MnCrP8 (C2)

This crystal was derived from VCrP8 (C2; itself made from CrP4 by substitution) by replacing V by Mn.

GPAW relaxed the cell in PBEsol, with GPAW's PBE PAW data sets, plane waves to 550 eV, Gaussian smearing of 0.1 eV. A copy was also relaxed with the machine-learned potential PET-OMat-S.

Computing times, on virtual CPUs of a shared server
Method | k-points | One run
PBEsol (GPAW) | 7×7×6 | 4.1 min on 8 CPUs
TPSS (VASP) | 7×7×6 | not given
PET-OMat-S | n/a | under 1 s on 1 CPU
One run is the wall time to compute the 10-atom cell from scratch, at fixed geometry with those k-points, plus any analysis of its bands, orbitals and charges, which differs between methods.

The density of states is a broadened average over interpolated bands, and can be 20% or more from the value at the Fermi level itself. The formation energy's elemental references include antiferromagnetic fcc Mn and orthorhombic P. The spins were started parallel, and another order may lie lower.

Property | PBEsol | PET-OMat-S
Formation energy (eV/atom) | −0.380 | −0.327
Spin moment per atom (μB) | 0.13 | n/a
Volume per atom (Å³) | 14.63 | 14.58
Bulk modulus (GPa) | n/a | 124
Density of states at E_F (states/eV per atom) | 0.30 | n/a

It has no band gap in PBEsol, and the states at the Fermi level are mainly Cr d and Mn d.

At 0 K, PET-OMat-S finds no imaginary vibration in a supercell of 80 atoms.

The crystal is monoclinic (C2). Its primitive cell in extended XYZ format, in Å:
10
Lattice="2.5604 -5.291 -0.024 2.5604 5.291 -0.024 -2.0451 0 5.4171" pbc="T T T"
P -0.535 -2.346 5.08
P 3.61 -2.346 0.29
P -0.513 0.903 4.985
P 3.589 0.903 0.384
P 2.575 -0.9 3.088
P 0.5 -0.9 2.282
P 0.483 2.331 2.365
P 2.593 2.331 3.004
Mn 1.538 -4.574 2.685
Cr 2.56 4.595 -0.024